Li2CoSnS4 (I-42m)

Li2CoSnS4 was derived from Cu2CoSnS4 (I-42m) by replacing Cu by Li.

The DFT code relaxed the cell in r2SCAN, with the DFT code's soft PAW datasets, plane waves to 500 eV, Gaussian smearing of 0.1 eV. A copy was also relaxed with the hybrid HSE06 and PBEsol.

Computing times, on virtual CPUs of a shared AMD EPYC server
Method | k-points | One run
r2SCAN | 10×10×10 | 3.6 min on 1 CPU
PBEsol | 10×10×10 | 2.3 min on 1 CPU
r2SCAN+rVV10 | 10×10×10 | 1.7 min on 1 CPU
HSE06 | 10×10×10 | 85 s on 16 CPUs
PBEsol+DMFT (w2dynamics) | 8×8×8 | not given
One run is the wall time to compute the 8-atom cell from scratch, at fixed geometry with those k-points, plus any analysis of its bands, orbitals and charges, which differs between methods. DMFT's k-points and times are for primitive cells, which can have fewer atoms, and one run covers its bands and all the iterations of its loop.

The formation energy's elemental references include the S8 molecule. Bulk Li2CoSnS4 was computed with parallel spins. At its relaxed geometry under PBEsol, the lower of two antiparallel starts ends within 15 meV per magnetic atom, so the true order is left open.

Band gap (eV): r2SCAN gives 1.02, HSE06 gives 2.67, PBEsol gives 0.00
Formation energy (eV/atom): r2SCAN gives −0.931, HSE06 gives −1.002, PBEsol gives −0.706
Spin moment per atom (μB): r2SCAN gives 0.38, HSE06 gives 0.38, PBEsol gives 0.38
Volume per atom (Å³): r2SCAN gives 20.87, HSE06 gives 21.12, PBEsol gives 20.23
Bulk modulus (GPa): PBEsol gives 46
Harmonic-mean electron mass (m_e): r2SCAN gives 0.922, HSE06 gives 0.883

In r2SCAN the valence edge is mainly S p and Co d; the conduction edge is mainly Co d and S p. Dynamical mean-field theory (PBEsol+DMFT in w2dynamics; U = 7.3 eV and J = 0.88 eV on Co d; a static U of 3 eV on S p) describes the paramagnet at 600 K. Such results depend on U and J, and a gap is typically 0.6 eV off. The paramagnet is an insulator, whose states are 74% Co d just below the gap and 35% just above. It has a gap of about 1.9 eV and unscreened d moments of up to 2.8 μB.

At 0 K, r2SCAN finds no imaginary vibration at the zone centre.

The crystal is tetragonal (I-42m). Its primitive cell in POSCAR format:
Li2CoSnS4
1.0
-2.7014 2.7014 5.7202
2.7014 -2.7014 5.7202
2.7014 2.7014 -5.7202
S Co Li Sn
4 1 2 1
Direct
0.8809 0.3623 0
0.6377 0.6377 0.5186
0.3623 0.8809 0
0.1191 0.1191 0.4814
0 0 0
0.25 0.75 0.5
0.75 0.25 0.5
0.5 0.5 0